Relaxed structures: LiLaC2N4

In LiLaC2N4, one Li atom in 4 was replaced by Na or Cd. All runs used one cell of 32 atoms, in which the atoms and the lattice relaxed.

LiLaC2N4 (P21/m), relaxed in r2SCAN:
{"group": "P2_1/m", "cell": {"a": 5.428, "b": 3.783, "c": 10.152, "beta": 101.13}, "sites": [["C", "2e", 0.0747, 0.25, 0.8901], ["C", "2e", 0.28, 0.25, 0.5273], ["La", "2e", 0.4814, 0.25, 0.1938], ["Li", "2e", 0.0955, 0.75, 0.3548], ["N", "2e", 0.1495, 0.75, 0.1594], ["N", "2e", 0.2543, 0.25, 0.4054], ["N", "2e", 0.2936, 0.25, 0.6506], ["N", "2e", 0.3018, 0.25, 0.934]]}

LiLaC2N4 (P21/m), relaxed in PBEsol:
{"group": "P2_1/m", "cell": {"a": 5.393, "b": 3.752, "c": 10.073, "beta": 101.01}, "sites": [["C", "2e", 0.0746, 0.25, 0.8908], ["C", "2e", 0.2829, 0.25, 0.5276], ["La", "2e", 0.4829, 0.25, 0.1929], ["Li", "2e", 0.0985, 0.75, 0.3542], ["N", "2e", 0.1523, 0.75, 0.1584], ["N", "2e", 0.2608, 0.25, 0.4043], ["N", "2e", 0.2924, 0.25, 0.6521], ["N", "2e", 0.3045, 0.25, 0.9347]]}

Na substituting for Li in LiLaC2N4 (P21/m), 1 in 4, relaxed in r2SCAN:
32
Lattice="-5.4676 3.8238 -0.0168 -5.4676 -3.8238 -0.0168 3.4576 0 9.9796" pbc="T T T"
N -7.245 -0.956 0.64
N -1.817 -0.956 0.641
C -6.128 2.868 1.039
C -6.09 -0.956 1.064
N -4.957 -0.956 1.525
N -4.999 2.868 1.509
La -8.72 0.937 1.874
La -3.252 0.975 1.891
N -7.897 -0.956 3.432
N -2.381 -0.956 3.46
Li -0.243 -0.956 3.467
Na -5.593 -0.956 3.796
N -4.825 -3.088 4.063
N -4.825 1.176 4.063
C -2.516 -0.956 4.694
C -2.535 2.868 4.681
C 0.515 0.819 5.284
C -4.953 1.093 5.267
N -2.594 -0.956 5.91
N -2.544 2.868 5.903
Li -7.274 0.96 6.411
Li -1.806 0.951 6.428
N 0.318 0.929 6.507
N -5.15 0.983 6.49
La -4.237 -0.956 8.027
La 1.233 -0.956 8.05
N -2.497 -2.863 8.372
N -2.497 0.951 8.372
C -1.374 -2.874 8.86
C -1.374 0.963 8.86
N -5.693 0.936 9.277
N -0.225 0.975 9.294

Na substituting for Li in LiLaC2N4 (P21/m), 1 in 4, relaxed in PBEsol:
32
Lattice="-5.4401 3.7893 -0.0226 -5.4401 -3.7893 -0.0226 3.451 0 9.9114" pbc="T T T"
N -7.223 -0.947 0.623
N -1.819 -0.947 0.63
C -6.058 -0.947 1.038
C -6.094 2.842 1.017
N -4.916 -0.947 1.492
N -4.956 2.842 1.482
La -8.665 0.929 1.842
La -3.225 0.965 1.864
N -7.856 -0.947 3.385
N -2.35 -0.947 3.415
Li -0.219 -0.947 3.435
Na -5.563 -0.947 3.752
N -4.752 -3.057 4.02
N -4.752 1.163 4.02
C -2.54 2.842 4.644
C -2.508 -0.947 4.652
C -4.902 1.083 5.229
C 0.538 0.812 5.252
N -2.61 -0.947 5.873
N -2.565 2.842 5.872
Li -1.807 0.941 6.388
Li -7.247 0.953 6.365
N 0.316 0.921 6.476
N -5.125 0.974 6.454
La -4.217 -0.947 7.972
La 1.227 -0.947 8.002
N -2.491 -2.834 8.322
N -2.491 0.939 8.322
C -1.358 -2.846 8.802
C -1.358 0.952 8.802
N -5.641 0.929 9.208
N -0.2 0.965 9.231

Cd substituting for Li in LiLaC2N4 (P21/m), 1 in 4, spin-polarized, relaxed in r2SCAN:
32
Lattice="-5.5223 3.8192 -0.0073 -5.5223 -3.8192 -0.0073 3.4747 0 10.0342" pbc="T T T"
N -7.328 -0.955 0.674
N -1.813 -0.955 0.671
C -6.137 -0.955 0.962
C -6.181 2.864 1.085
N -4.968 -0.955 1.344
N -5.051 2.864 1.556
La -8.815 0.94 1.889
La -3.292 0.969 1.897
N -8.133 -0.955 3.547
N -2.446 -0.955 3.476
Li -0.261 -0.955 3.506
Cd -5.795 -0.955 3.623
N -4.929 -3.02 4.118
N -4.929 1.11 4.118
C -2.557 -0.955 4.714
C -2.721 2.864 4.795
C -4.994 1.099 5.344
C 0.529 0.811 5.352
N -2.595 -0.955 5.932
N -2.602 2.864 6.01
Li -7.326 0.957 6.483
Li -1.804 0.952 6.49
N 0.348 0.899 6.568
N -5.174 1.011 6.56
La -4.253 -0.955 8.066
La 1.276 -0.955 8.137
N -2.493 -2.846 8.447
N -2.493 0.936 8.447
C -1.361 -2.885 8.916
C -1.361 0.975 8.916
N -5.731 0.902 9.336
N -0.208 1.007 9.343

Cd substituting for Li in LiLaC2N4 (P21/m), 1 in 4, spin-polarized, relaxed in PBEsol:
32
Lattice="-5.4792 3.7848 -0.0333 -5.4792 -3.7848 -0.0333 3.4949 0 9.975" pbc="T T T"
N -7.294 -0.946 0.629
N -1.808 -0.946 0.654
C -6.095 -0.946 0.911
C -6.126 2.839 1.045
N -4.919 -0.946 1.29
N -4.99 2.839 1.516
La -8.736 0.935 1.832
La -3.257 0.957 1.865
N -2.404 -0.946 3.42
N -8.075 -0.946 3.48
Cd -5.767 -0.946 3.54
Li -0.228 -0.946 3.479
N -4.852 -2.957 4.04
N -4.852 1.065 4.04
C -2.523 -0.946 4.662
C -2.721 2.839 4.761
C 0.574 0.821 5.309
C -4.905 1.072 5.276
N -2.564 -0.946 5.887
N -2.562 2.839 5.981
Li -7.239 0.949 6.405
Li -1.76 0.944 6.438
N 0.392 0.887 6.531
N -5.087 1.005 6.497
La -4.187 -0.946 7.994
La 1.31 -0.946 8.093
N -2.443 -2.811 8.386
N -2.443 0.919 8.386
C -1.303 -2.852 8.851
C -1.303 0.959 8.851
N -5.623 0.9 9.244
N -0.144 0.993 9.277
